Relaxed structures from a DFT study of Li on Zr's site in ZrO2 (P42/nmc)

They can include metastable forms and reference structures, such as a clean host or a free molecule. Learned potentials proposed many of the starting structures, and made any amorphous part.

A periodic cell (LiO40Zr19, charge -3), relaxed in r2SCAN:
60
Lattice="3.6008 7.2017 -5.2272 3.6008 7.2017 5.2272 7.2017 -3.6008 -5.2272" pbc="T T T"
O 9.897 2.639 -8.139
O 8.151 4.51 -7.556
Zr 10.017 4.525 -6.56
Zr 6.367 4.506 -6.51
O 6.363 2.693 -5.555
O 9.841 2.703 -5.557
O 9.868 6.339 -5.563
O 6.324 6.327 -5.494
O 13.513 9.854 -5.518
O 8.101 8.127 -4.995
O 8.139 0.879 -4.908
O 4.558 4.492 -4.918
O 8.061 4.519 -4.909
O 11.645 8.103 -4.935
Zr 11.722 6.279 -3.956
Zr 8.119 -0.949 -3.913
Zr 4.457 2.681 -3.935
Zr 8.103 2.698 -3.92
Zr 4.517 6.316 -3.889
Zr 8.086 6.346 -3.907
Zr 8.087 9.881 -3.887
Zr 11.702 9.898 -3.925
O 6.313 -0.84 -2.927
O 2.675 2.698 -2.851
O 6.282 2.664 -2.934
O 9.926 2.743 -2.938
O 6.301 6.092 -2.939
O 9.898 6.241 -2.927
O 9.91 9.964 -2.909
O 6.302 10.107 -2.937
O 4.478 0.922 -2.351
O 4.493 8.096 -2.44
O 8.115 8.106 -2.44
O 8.112 0.97 -2.286
O 8.1 4.439 -2.288
O 4.461 4.462 -2.283
O 11.658 8.097 -2.329
O 8.144 11.743 -2.283
Zr 2.706 0.9 -1.31
Zr 6.298 0.96 -1.336
Zr 9.912 4.436 -1.336
Zr 2.639 4.492 -1.284
Zr 6.279 4.609 -1.286
Li 6.294 8.105 -1.293
Zr 9.795 8.073 -1.334
Zr 6.332 11.588 -1.281
O 2.682 2.673 -0.266
O 6.302 2.743 -0.287
O 9.945 6.259 -0.335
O 6.312 6.289 -0.178
O 6.301 9.907 -0.179
O 0.903 0.87 0.231
O 4.445 4.504 0.308
O 8.166 4.493 0.293
O 4.305 8.099 0.316
O 8.309 8.098 0.319
Zr 4.55 6.312 1.29
Zr 8.088 6.314 1.271
O 6.331 6.304 2.377
O 4.531 8.084 2.876

A periodic cell (LiO40Zr19, charge -1), relaxed in r2SCAN:
60
Lattice="3.6008 7.2017 -5.2272 3.6008 7.2017 5.2272 7.2017 -3.6008 -5.2272" pbc="T T T"
O 9.975 2.913 -8.131
O 8.005 4.488 -7.648
Zr 6.246 4.486 -6.555
Zr 9.708 4.561 -6.489
O 6.368 2.694 -5.581
O 9.849 2.708 -5.51
O 6.276 6.28 -5.516
O 9.85 6.401 -5.524
O 13.591 9.833 -5.545
O 8.112 0.954 -5.029
O 4.563 4.405 -5.038
O 8.111 4.549 -4.996
O 8.034 8.149 -5.036
O 11.688 8.165 -5.022
O 4.592 8.075 -4.736
Zr 8.083 -0.794 -4.02
Zr 4.463 2.607 -3.981
Zr 8.089 2.736 -3.956
Zr 4.519 6.155 -4.005
Zr 8.083 6.397 -3.891
Zr 11.781 6.43 -3.926
Zr 8.023 9.855 -3.883
Zr 11.737 9.964 -3.934
O 9.889 9.901 -2.951
O 6.37 -1.143 -2.93
O 6.265 2.717 -2.945
O 9.885 2.735 -2.934
O 6.261 6.196 -2.928
O 9.928 6.315 -2.943
O 6.232 10.01 -2.913
O 2.724 2.63 -2.839
O 8.12 8.1 -2.464
O 4.524 0.824 -2.393
O 8.038 0.922 -2.407
O 4.435 4.527 -2.397
O 8.094 4.516 -2.369
O 11.761 8.134 -2.44
O 8.072 11.716 -2.395
Zr 6.254 4.621 -1.361
Zr 9.849 8.083 -1.399
Zr 2.701 0.888 -1.315
Zr 6.291 1.004 -1.312
Zr 9.882 4.441 -1.348
Zr 2.695 4.523 -1.278
Zr 6.24 11.563 -1.326
O 4.597 8.09 -1.153
Li 6.59 8.064 -1.158
O 10.046 6.279 -0.375
O 2.634 2.711 -0.293
O 6.32 2.776 -0.314
O 6.332 6.197 -0.116
O 6.278 9.94 -0.138
O 4.413 4.47 0.229
O 8.265 4.495 0.225
O 4.396 8.111 0.317
O 8.292 8.051 0.25
Zr 4.53 6.192 1.315
Zr 8.066 6.276 1.274
O 6.291 6.312 2.386
O 4.504 8.083 2.894

A periodic cell (LiO40Zr19, charge +1), relaxed in r2SCAN:
60
Lattice="3.6008 7.2017 -5.2272 3.6008 7.2017 5.2272 7.2017 -3.6008 -5.2272" pbc="T T T"
O 9.805 2.596 -8.075
O 8.18 4.486 -7.684
Zr 9.977 4.445 -6.69
Zr 6.435 4.492 -6.586
O 6.361 2.774 -5.474
O 13.376 10.096 -5.455
O 10.218 2.821 -5.443
O 10.263 6.114 -5.449
O 6.133 6.194 -5.418
O 8.147 4.537 -5.045
O 8.117 7.925 -5.021
O 11.862 8.095 -4.971
O 8.284 0.97 -4.938
Zr 11.639 10.024 -4.015
Zr 8.167 -0.914 -3.942
Zr 8.052 2.749 -3.911
Zr 4.426 6.282 -3.914
Zr 8.056 9.756 -3.915
Zr 4.456 2.69 -3.808
Zr 7.986 6.224 -3.819
Zr 11.668 6.481 -3.714
O 6.265 2.886 -2.879
O 9.883 9.967 -2.869
O 6.323 -0.851 -2.828
O 9.888 2.636 -2.827
O 6.251 6.138 -2.837
O 9.825 6.309 -2.821
O 6.295 10.127 -2.821
O 2.688 2.761 -2.694
O 4.416 8.048 -2.664
O 8.072 8.142 -2.467
O 8.002 1.014 -2.359
O 8.141 4.46 -2.365
O 4.537 0.947 -2.326
O 4.448 4.545 -2.326
O 11.62 8.057 -2.304
O 8.152 11.857 -2.27
Li 6.252 8.018 -1.891
Zr 6.266 4.418 -1.362
Zr 9.983 4.598 -1.372
Zr 6.24 11.849 -1.38
Zr 2.681 0.843 -1.289
Zr 2.67 4.52 -1.265
Zr 9.72 8.165 -1.312
Zr 6.339 0.724 -1.226
O 6.365 2.577 -0.274
O 2.797 2.657 -0.172
O 9.932 6.318 -0.228
O 6.088 6.717 -0.071
O 5.223 7.953 -0.142
O 0.948 0.93 0.069
O 5.916 9.231 0.073
O 7.75 4.716 0.234
O 4.678 4.443 0.299
O 8.334 8.181 0.322
O 7.607 11.531 0.288
Zr 8.169 6.449 1.33
Zr 4.541 6.124 1.448
O 6.396 6.333 2.458
O 4.499 8.105 2.658

A periodic cell (LiO40Zr19, charge +1, atomic moments summing to 1.8 μB), relaxed in r2SCAN:
60
Lattice="3.6008 7.2017 -5.2272 3.6008 7.2017 5.2272 7.2017 -3.6008 -5.2272" pbc="T T T"
O 9.851 2.613 -8.064
O 8.066 4.427 -7.619
Zr 9.898 4.513 -6.703
Zr 6.333 4.483 -6.49
O 10.326 2.916 -5.468
O 13.474 10.002 -5.471
O 6.315 2.731 -5.406
O 10.201 6.151 -5.415
O 6.207 6.27 -5.448
O 4.266 4.405 -4.964
O 8.126 4.503 -4.994
O 8.182 7.941 -5.005
O 8.382 1.011 -4.881
O 11.895 8.078 -4.931
Zr 4.423 6.33 -3.97
Zr 8.107 -0.897 -3.91
Zr 8.062 2.74 -3.858
Zr 8.051 9.715 -3.933
Zr 11.652 9.939 -3.934
Zr 4.579 2.716 -3.777
Zr 7.945 6.239 -3.842
Zr 11.552 6.5 -3.663
O 2.656 2.647 -2.965
O 6.186 6.054 -2.889
O 6.307 10.158 -2.928
O 6.244 -0.873 -2.835
O 9.873 2.632 -2.835
O 6.334 2.703 -2.778
O 9.749 6.35 -2.762
O 9.837 9.861 -2.825
O 4.444 8.101 -2.559
O 7.947 8.095 -2.437
O 8.036 0.887 -2.304
O 4.499 0.96 -2.316
O 4.462 4.379 -2.267
O 8.093 4.486 -2.323
O 11.622 8.054 -2.258
O 8.166 11.845 -2.317
Li 6.207 7.604 -1.699
Zr 2.619 0.882 -1.383
Zr 6.282 11.866 -1.401
Zr 6.282 0.828 -1.262
Zr 9.887 4.593 -1.277
Zr 9.632 8.16 -1.326
Zr 6.252 4.535 -1.225
Zr 2.71 4.556 -1.213
O 6.312 9.603 -0.507
O 2.74 2.631 -0.304
O 6.362 2.637 -0.194
O 9.982 6.387 -0.219
O 5.358 8.816 -0.216
O 6.17 6.304 -0.131
O 0.897 0.916 0.12
O 4.482 4.381 0.309
O 8.096 4.568 0.26
O 8.203 8.164 0.314
Zr 8.053 6.398 1.274
Zr 4.565 6.111 1.368
O 6.354 6.358 2.434
O 4.415 8.114 2.641

A periodic cell (LiO40Zr19, charge +3), relaxed in r2SCAN:
60
Lattice="3.6008 7.2017 -5.2272 3.6008 7.2017 5.2272 7.2017 -3.6008 -5.2272" pbc="T T T"
O 9.925 2.848 -8.033
O 7.983 4.485 -7.668
Zr 9.672 4.533 -6.561
Zr 6.269 4.451 -6.533
O 6.099 6.213 -5.465
O 13.524 9.949 -5.466
O 6.289 2.725 -5.394
O 10.243 2.904 -5.408
O 10.06 6.22 -5.327
O 8.1 4.523 -5.055
O 8.034 7.993 -5.086
O 8.285 1.063 -5
O 11.813 8.111 -5.006
Zr 8.151 -0.749 -3.98
Zr 4.431 6.117 -4.026
Zr 8.075 2.772 -3.86
Zr 8.062 9.763 -3.928
Zr 11.689 9.965 -3.943
Zr 4.574 2.618 -3.839
Zr 8.043 6.311 -3.827
Zr 11.639 6.502 -3.674
O 2.715 2.648 -2.885
O 6.327 10.153 -2.926
O 6.324 -1.048 -2.797
O 9.864 2.602 -2.813
O 6.311 2.791 -2.796
O 6.234 6.199 -2.85
O 9.87 9.88 -2.83
O 9.845 6.356 -2.729
O 8.093 8.1 -2.519
O 4.575 0.882 -2.4
O 7.987 0.896 -2.411
O 4.458 4.502 -2.429
O 8.133 4.525 -2.377
O 11.723 8.128 -2.375
O 8.151 11.802 -2.418
O 4.667 8.319 -1.892
Li 6.714 7.573 -1.425
Zr 6.251 11.769 -1.447
Zr 2.711 0.855 -1.337
Zr 6.277 4.515 -1.322
Zr 9.763 8.17 -1.343
Zr 6.323 0.814 -1.224
Zr 2.753 4.581 -1.239
Zr 9.915 4.571 -1.237
O 5.093 8.412 -0.584
O 2.644 2.68 -0.3
O 5.796 9.56 -0.29
O 6.349 2.643 -0.199
O 9.986 6.396 -0.188
O 6.219 6.233 -0.09
O 4.479 4.403 0.206
O 8.122 4.55 0.203
O 8.11 8.119 0.185
O 7.768 11.474 0.155
O 0.881 0.909 0.434
Zr 8.089 6.359 1.288
Zr 4.545 6.124 1.392
O 6.338 6.401 2.427
O 4.443 8.113 2.715

A periodic cell (LiO40Zr19, charge -2, atomic moments summing to 0.9 μB), relaxed in r2SCAN:
60
Lattice="3.6008 7.2017 -5.2272 3.6008 7.2017 5.2272 7.2017 -3.6008 -5.2272" pbc="T T T"
O 9.895 2.706 -8.126
O 8.098 4.513 -7.583
Zr 6.321 4.512 -6.527
Zr 9.887 4.549 -6.501
O 6.356 2.704 -5.566
O 9.835 2.706 -5.55
O 6.284 6.323 -5.494
O 9.836 6.38 -5.547
O 13.562 9.854 -5.517
O 8.123 0.943 -4.961
O 4.547 4.44 -4.964
O 11.687 8.109 -4.968
O 8.068 8.158 -5.018
O 8.085 4.547 -4.943
O 4.53 8.081 -4.689
Zr 4.462 2.622 -3.972
Zr 8.117 -0.796 -3.922
Zr 8.096 2.752 -3.927
Zr 4.526 6.182 -3.887
Zr 11.74 6.303 -3.948
Zr 8.092 6.39 -3.917
Zr 8.081 9.897 -3.883
Zr 11.708 9.909 -3.937
O 6.318 -0.93 -2.912
O 2.697 2.669 -2.86
O 6.267 2.667 -2.938
O 9.915 2.734 -2.941
O 6.321 6.089 -2.929
O 9.896 6.235 -2.936
O 9.912 9.943 -2.92
O 6.308 10.101 -2.926
O 8.125 8.101 -2.455
O 4.49 0.887 -2.373
O 11.68 8.081 -2.378
O 8.091 0.928 -2.332
O 8.094 4.409 -2.306
O 4.453 4.508 -2.32
O 4.534 8.078 -2.274
O 8.133 11.746 -2.324
Zr 9.818 8.073 -1.353
Zr 2.732 0.907 -1.302
Zr 6.298 0.98 -1.339
Zr 9.873 4.439 -1.328
Zr 2.641 4.511 -1.295
Zr 6.27 4.619 -1.291
Li 6.404 8.09 -1.296
Zr 6.317 11.578 -1.288
O 2.634 2.697 -0.277
O 6.319 2.746 -0.293
O 10.03 6.26 -0.346
O 6.309 6.291 -0.177
O 6.298 9.882 -0.193
O 4.449 4.505 0.276
O 8.189 4.499 0.267
O 4.278 8.112 0.305
O 8.329 8.059 0.29
Zr 4.535 6.303 1.291
Zr 8.07 6.298 1.28
O 6.316 6.32 2.37
O 4.525 8.079 2.973

A periodic cell (LiO40Zr19, atomic moments summing to 0.9 μB), relaxed in r2SCAN:
60
Lattice="3.6008 7.2017 -5.2272 3.6008 7.2017 5.2272 7.2017 -3.6008 -5.2272" pbc="T T T"
O 9.995 2.944 -8.12
O 8.013 4.493 -7.625
Zr 6.241 4.466 -6.562
Zr 9.722 4.571 -6.495
O 6.345 2.699 -5.539
O 9.963 2.739 -5.529
O 6.247 6.235 -5.489
O 9.907 6.39 -5.499
O 13.594 9.865 -5.544
O 4.438 4.35 -5.051
O 8.156 0.983 -5.041
O 8.145 4.542 -5.012
O 8.027 8.113 -5.036
O 11.733 8.181 -5.031
O 4.611 8.068 -4.741
Zr 8.094 -0.798 -4.042
Zr 8.09 2.742 -3.951
Zr 4.504 6.144 -4.014
Zr 4.523 2.574 -3.949
Zr 8.045 6.379 -3.861
Zr 11.717 6.465 -3.908
Zr 8.037 9.831 -3.894
Zr 11.745 9.973 -3.932
O 6.385 -1.161 -2.915
O 2.719 2.636 -2.925
O 6.277 2.727 -2.919
O 9.872 2.682 -2.924
O 6.238 6.226 -2.891
O 9.91 6.315 -2.913
O 9.898 9.911 -2.927
O 6.238 10.033 -2.941
O 8.132 8.103 -2.468
O 4.531 0.826 -2.39
O 8.006 0.915 -2.428
O 4.447 4.519 -2.406
O 8.092 4.523 -2.373
O 11.765 8.145 -2.446
O 8.087 11.728 -2.411
Zr 9.854 8.097 -1.396
Zr 6.224 11.657 -1.417
Zr 2.678 0.855 -1.31
Zr 6.286 0.987 -1.291
Zr 2.716 4.521 -1.287
Zr 9.885 4.477 -1.336
Zr 6.251 4.61 -1.339
Li 6.676 7.947 -1.157
O 4.73 8.264 -1.016
O 10.071 6.299 -0.358
O 2.631 2.698 -0.337
O 6.321 2.756 -0.289
O 6.216 9.897 -0.263
O 6.307 6.194 -0.101
O 4.42 4.441 0.222
O 8.249 4.508 0.228
O 8.277 8.037 0.239
O 4.445 8.127 0.396
Zr 4.54 6.164 1.311
Zr 8.067 6.275 1.297
O 6.301 6.311 2.406
O 4.491 8.062 2.913

A periodic cell (LiO40Zr19, charge +2, atomic moments summing to 0.9 μB), relaxed in r2SCAN:
60
Lattice="3.6008 7.2017 -5.2272 3.6008 7.2017 5.2272 7.2017 -3.6008 -5.2272" pbc="T T T"
O 9.929 2.853 -8.051
O 7.97 4.475 -7.642
Zr 9.676 4.548 -6.567
Zr 6.26 4.444 -6.519
O 6.11 6.209 -5.471
O 13.555 9.937 -5.5
O 6.304 2.718 -5.402
O 10.287 2.932 -5.438
O 10.092 6.23 -5.357
O 8.035 7.991 -5.061
O 8.314 1.072 -4.967
O 8.115 4.525 -5.033
O 11.814 8.141 -4.972
Zr 8.14 -0.76 -3.979
Zr 4.439 6.112 -4.03
Zr 8.063 9.763 -3.929
Zr 11.695 9.962 -3.936
Zr 4.575 2.605 -3.834
Zr 8.064 2.775 -3.847
Zr 8.011 6.307 -3.818
Zr 11.632 6.517 -3.674
O 6.329 10.181 -2.97
O 2.708 2.609 -2.931
O 6.224 6.179 -2.86
O 6.303 -1.051 -2.829
O 9.862 2.585 -2.846
O 6.308 2.758 -2.797
O 9.822 6.361 -2.753
O 9.869 9.867 -2.839
O 8.062 8.106 -2.489
O 4.563 0.885 -2.366
O 7.985 0.884 -2.384
O 4.449 4.487 -2.408
O 8.16 11.802 -2.409
O 8.124 4.51 -2.34
O 11.72 8.119 -2.346
O 4.664 8.376 -1.92
Zr 6.257 11.773 -1.455
Li 6.695 7.514 -1.409
Zr 2.684 0.858 -1.346
Zr 6.253 4.527 -1.287
Zr 9.738 8.16 -1.343
Zr 6.312 0.84 -1.224
Zr 2.754 4.587 -1.214
Zr 9.91 4.57 -1.232
O 5.155 8.476 -0.641
O 2.622 2.677 -0.341
O 5.79 9.647 -0.34
O 6.33 2.658 -0.202
O 10.02 6.398 -0.223
O 6.225 6.196 -0.091
O 4.436 4.393 0.219
O 8.177 4.538 0.237
O 8.133 8.11 0.215
O 7.792 11.466 0.163
O 0.892 0.896 0.464
Zr 8.07 6.353 1.289
Zr 4.56 6.117 1.37
O 6.339 6.402 2.424
O 4.43 8.11 2.736

A periodic cell (LiO40Zr19, atomic moments summing to 0.9 μB), relaxed in r2SCAN:
60
Lattice="3.6008 7.2017 -5.2272 3.6008 7.2017 5.2272 7.2017 -3.6008 -5.2272" pbc="T T T"
O 9.855 2.619 -8.096
O 8.12 4.476 -7.626
Zr 9.934 4.548 -6.653
Zr 6.378 4.487 -6.546
O 10.132 2.822 -5.49
O 6.159 6.245 -5.485
O 10.053 6.296 -5.466
O 13.549 10.015 -5.49
O 6.358 2.75 -5.448
O 8.138 4.534 -5.005
O 8.073 8.021 -5.023
O 11.934 8.101 -4.963
O 8.301 0.971 -4.903
Zr 11.686 9.948 -3.959
Zr 8.151 -0.876 -3.866
Zr 8.137 2.745 -3.902
Zr 4.454 6.333 -3.911
Zr 8.039 6.285 -3.882
Zr 8.038 9.773 -3.894
Zr 4.589 2.728 -3.805
Zr 11.622 6.503 -3.747
O 6.287 -0.851 -2.874
O 9.954 2.649 -2.876
O 2.689 2.728 -2.941
O 6.272 6.101 -2.925
O 9.881 9.909 -2.862
O 6.356 2.753 -2.844
O 9.821 6.34 -2.82
O 6.323 10.127 -2.815
O 4.461 8.054 -2.464
O 8.036 8.115 -2.457
O 8.208 11.835 -2.384
O 4.519 0.981 -2.347
O 8.066 0.966 -2.324
O 4.494 4.467 -2.317
O 8.153 4.481 -2.339
O 11.636 8.08 -2.293
Li 6.304 7.699 -1.639
Zr 6.328 11.889 -1.425
Zr 2.661 0.884 -1.318
Zr 6.3 0.878 -1.301
Zr 2.695 4.541 -1.26
Zr 6.32 4.535 -1.282
Zr 9.925 4.608 -1.277
Zr 9.7 8.177 -1.337
O 2.724 2.673 -0.265
O 6.381 2.654 -0.23
O 6.265 6.249 -0.185
O 9.938 6.406 -0.238
O 5.651 8.995 -0.238
O 0.927 0.951 0.239
O 7.786 11.526 0.198
O 4.497 4.408 0.268
O 8.15 4.556 0.262
O 8.152 8.219 0.258
O 4.686 8.251 0.321
Zr 8.085 6.422 1.224
Zr 4.62 6.138 1.282
O 6.373 6.393 2.386
O 4.48 8.165 2.847

A periodic cell (LiO40Zr19, charge -1), relaxed in r2SCAN:
60
Lattice="3.6008 7.2017 -5.2272 3.6008 7.2017 5.2272 7.2017 -3.6008 -5.2272" pbc="T T T"
O 9.858 2.673 -8.068
O 8.184 4.581 -7.543
Zr 10.061 4.436 -6.54
Zr 6.371 4.48 -6.504
O 9.903 2.64 -5.457
O 6.287 2.686 -5.487
O 6.339 6.31 -5.519
O 9.895 6.264 -5.472
O 13.475 9.967 -5.418
O 8.113 8.089 -5.029
O 8.105 0.864 -4.915
O 4.514 4.534 -4.9
O 8.069 4.477 -4.925
O 11.699 8.093 -4.908
Zr 4.412 2.683 -3.96
Zr 11.757 6.223 -3.986
Zr 8.209 6.329 -3.951
Zr 8.217 -0.936 -3.87
Zr 8.076 2.682 -3.902
Zr 4.388 6.395 -3.944
Zr 8.138 9.859 -3.921
Zr 11.647 9.94 -3.919
O 6.272 2.711 -2.863
O 6.293 6.184 -2.937
O 9.941 6.216 -2.872
O 6.378 10.112 -2.886
O 6.4 -0.82 -2.836
O 2.65 2.633 -2.826
O 9.86 2.711 -2.838
O 9.909 10.058 -2.849
O 4.47 8.085 -2.511
O 8.201 8.124 -2.522
O 4.534 0.9 -2.358
O 8.122 0.966 -2.276
O 4.412 4.41 -2.318
O 8.106 4.453 -2.345
O 11.633 8.127 -2.317
O 8.143 11.882 -2.242
O 6.314 6.401 -1.469
Zr 6.253 4.31 -1.367
Zr 9.894 4.506 -1.354
Li 6.471 8.365 -1.365
Zr 6.328 0.845 -1.303
Zr 2.722 0.894 -1.333
Zr 2.602 4.488 -1.318
Zr 9.787 8.065 -1.29
Zr 6.336 11.663 -1.239
O 6.328 2.608 -0.214
O 2.791 2.716 -0.24
O 9.879 6.25 -0.246
O 6.321 9.944 -0.167
O 0.971 0.931 0.192
O 4.758 4.571 0.305
O 7.899 4.581 0.274
O 4.425 8.033 0.266
O 8.163 8.06 0.261
Zr 4.415 6.286 1.388
Zr 8.249 6.332 1.359
O 6.345 6.412 2.118
O 4.497 8.034 2.877

A periodic cell (LiO40Zr19, charge -3), relaxed in r2SCAN:
60
Lattice="3.6008 7.2017 -5.2272 3.6008 7.2017 5.2272 7.2017 -3.6008 -5.2272" pbc="T T T"
O 9.883 2.633 -8.13
O 8.152 4.532 -7.552
Zr 10.001 4.539 -6.557
Zr 6.36 4.507 -6.504
O 6.375 2.691 -5.554
O 9.829 2.73 -5.552
O 9.863 6.344 -5.554
O 6.311 6.338 -5.493
O 13.507 9.855 -5.51
O 8.092 8.139 -5.009
O 8.159 0.889 -4.897
O 4.564 4.49 -4.916
O 8.04 4.535 -4.9
O 11.617 8.116 -4.925
Zr 8.119 -0.947 -3.917
Zr 4.429 2.686 -3.926
Zr 8.088 2.715 -3.913
Zr 4.506 6.317 -3.889
Zr 11.698 6.289 -3.947
Zr 8.067 6.372 -3.913
Zr 8.075 9.886 -3.888
Zr 11.695 9.911 -3.922
O 6.313 -0.814 -2.924
O 6.26 2.652 -2.934
O 9.917 2.772 -2.94
O 6.29 6.102 -2.937
O 9.875 6.206 -2.925
O 9.903 10.013 -2.907
O 6.297 10.123 -2.939
O 2.656 2.708 -2.845
O 8.136 8.117 -2.47
O 4.464 0.923 -2.352
O 4.478 8.105 -2.438
O 8.109 1 -2.276
O 8.071 4.411 -2.273
O 4.446 4.468 -2.281
O 11.632 8.096 -2.322
O 8.132 11.774 -2.277
Zr 2.691 0.907 -1.311
Zr 6.294 0.972 -1.338
Zr 9.891 4.444 -1.336
Zr 2.62 4.51 -1.272
Zr 6.254 4.61 -1.285
Zr 9.78 8.082 -1.326
Zr 6.324 11.603 -1.281
Li 6.101 8.078 -1.118
O 2.67 2.677 -0.266
O 6.287 2.758 -0.282
O 9.949 6.275 -0.333
O 6.298 6.278 -0.167
O 6.285 9.93 -0.169
O 0.89 0.874 0.234
O 4.416 4.515 0.311
O 8.183 4.503 0.3
O 4.352 8.109 0.293
O 8.278 8.107 0.316
Zr 4.545 6.317 1.304
Zr 8.084 6.325 1.282
O 6.326 6.309 2.38
O 4.521 8.089 2.873

A periodic cell (LiO96Zr47, charge -3), relaxed in r2SCAN:
144
Lattice="0 -7.2017 10.4544 7.2017 -10.8025 0 7.2017 10.8025 0" pbc="T T T"
O 0.894 0.894 0.209
O 4.511 0.893 0.209
O 4.498 -6.286 0.282
O 8.086 -6.322 0.289
O 4.518 -2.683 0.279
O 8.121 -2.713 0.294
O 11.686 -2.713 0.295
O 8.13 0.9 0.288
O 11.678 0.9 0.288
O 4.519 4.481 0.289
O 8.108 4.517 0.282
O 8.09 8.12 0.28
Zr 8.128 -8.16 1.333
Zr 4.499 -4.474 1.313
Zr 8.115 -4.53 1.328
Zr 11.695 -4.53 1.329
Zr 0.926 -0.853 1.332
Zr 4.481 -0.854 1.332
Zr 8.108 -0.899 1.325
Zr 11.701 -0.9 1.325
Zr 4.48 2.642 1.333
Zr 8.103 2.709 1.311
Zr 11.706 2.709 1.311
Zr 8.11 6.33 1.312
O 6.311 -8.054 2.321
O 9.904 -7.909 2.289
O 2.703 -4.554 2.306
O 6.302 -4.502 2.325
O 9.904 -4.454 2.336
O 2.703 -1.09 2.286
O 6.294 -0.951 2.322
O 9.905 -0.882 2.341
O 13.515 -0.949 2.322
O 6.295 2.748 2.321
O 9.905 2.68 2.319
O 6.306 6.301 2.326
O 8.097 -9.903 2.786
O 4.51 0.9 2.786
O 4.496 -6.303 2.886
O 8.096 -6.249 2.926
O 0.898 -2.751 2.922
O 4.509 -2.752 2.923
O 8.111 -2.704 2.904
O 11.699 -2.705 2.903
O 8.078 0.896 2.897
O 11.731 0.896 2.896
O 8.111 4.499 2.887
O 4.51 4.553 2.926
Zr 6.399 -9.908 3.876
Zr 6.292 -6.302 3.913
Zr 2.702 -6.24 3.926
Zr 9.905 -2.765 3.943
Zr 6.309 -2.702 3.917
Zr 13.501 -2.703 3.917
Li 2.699 0.901 3.919
Zr 6.207 0.897 3.877
Zr 9.904 0.893 3.927
Zr 6.313 4.502 3.914
Zr 9.903 -6.446 3.96
Zr 2.704 -2.553 3.958
O 6.197 -11.712 4.914
O 6.198 -8.096 4.912
O 2.703 -4.43 4.945
O 6.408 -0.909 4.914
O 9.906 -0.937 4.927
O 6.412 2.707 4.911
O 9.904 2.734 4.912
O 9.905 -4.574 4.963
O 6.302 -4.502 4.952
O 13.508 -4.502 4.953
O 9.904 -8.13 5.063
O 2.703 -0.873 5.063
O 4.4 -9.905 5.536
O 4.468 -6.266 5.496
O 8.048 -6.336 5.515
O 11.764 -6.336 5.515
O 0.845 -2.666 5.515
O 4.56 -2.667 5.515
O 8.139 -2.738 5.52
O 11.67 -2.739 5.52
O 8.209 0.898 5.536
O 8.14 4.538 5.497
O 7.87 -9.904 5.553
O 4.739 0.9 5.555
Zr 8.146 -11.665 6.522
Zr 4.513 -8.094 6.497
Zr 8.151 -8.141 6.519
Zr 11.657 -8.14 6.52
Zr 0.901 -4.475 6.52
Zr 4.505 -4.476 6.52
Zr 8.11 -4.533 6.534
Zr 11.698 -4.532 6.534
Zr 4.459 -0.862 6.521
Zr 8.097 -0.907 6.513
Zr 11.709 -0.907 6.512
Zr 8.095 2.709 6.496
O 6.306 -11.716 7.55
O 2.703 -8.093 7.547
O 6.307 -8.093 7.546
O 6.3 2.709 7.546
O 9.903 -11.696 7.634
O 9.903 -8.113 7.633
O 2.703 -4.511 7.555
O 6.303 -4.5 7.554
O 9.904 -4.495 7.567
O 13.505 -4.501 7.554
O 6.298 -0.912 7.551
O 9.903 -0.909 7.558
O 8.115 -13.53 8.132
O 4.508 -9.9 8.124
O 8.117 -9.906 8.136
O 0.894 -6.296 8.087
O 4.511 -6.295 8.086
O 8.117 -6.283 8.126
O 11.69 -6.284 8.126
O 4.491 -2.726 8.132
O 8.1 -2.708 8.129
O 11.707 -2.709 8.129
O 4.488 0.898 8.137
O 8.098 0.903 8.125
Zr 2.702 -9.886 9.139
Zr 6.302 -9.899 9.148
Zr 2.702 -6.308 9.097
Zr 6.303 -6.307 9.124
Zr 13.504 -6.308 9.124
Zr 9.903 -2.686 9.142
Zr 6.303 0.903 9.147
Zr 6.307 -13.506 9.15
Zr 9.903 -9.916 9.198
Zr 9.904 -6.302 9.176
Zr 2.702 -2.72 9.172
Zr 6.298 -2.703 9.151
O 6.267 -15.317 10.161
O 6.309 -11.701 10.164
O 9.903 -11.735 10.211
O 2.703 -8.084 10.159
O 6.346 -8.096 10.162
O 9.904 -8.106 10.207
O 13.462 -8.096 10.162
O 2.702 -4.532 10.171
O 6.339 -4.513 10.162
O 9.904 -4.485 10.172
O 6.298 -0.897 10.165
O 9.904 -0.877 10.164
